Relaxed structures: TiWO5

In TiWO5, every Ti atom was replaced by Mo, Sn or Hf. Each began in the structure of TiWO5, and the atoms and the lattice relaxed within its symmetry.

SnWO5 (Pmn21), held on the lattice of TiWO5, relaxed in PBEsol (VASP):
{"group": "Pmn2_1", "cell": {"a": 3.792, "b": 3.852, "c": 12.559}, "sites": [["O", "2a", 0, 0.0398, 0.6704], ["O", "2a", 0, 0.447, 0.1524], ["O", "2a", 0, 0.4894, 0.8547], ["O", "2a", 0, 0.9763, 0.0118], ["O", "2a", 0, 0.992, 0.3047], ["Sn", "2a", 0, 0.987, 0.8553], ["W", "2a", 0, 0.9038, 0.1507]]}
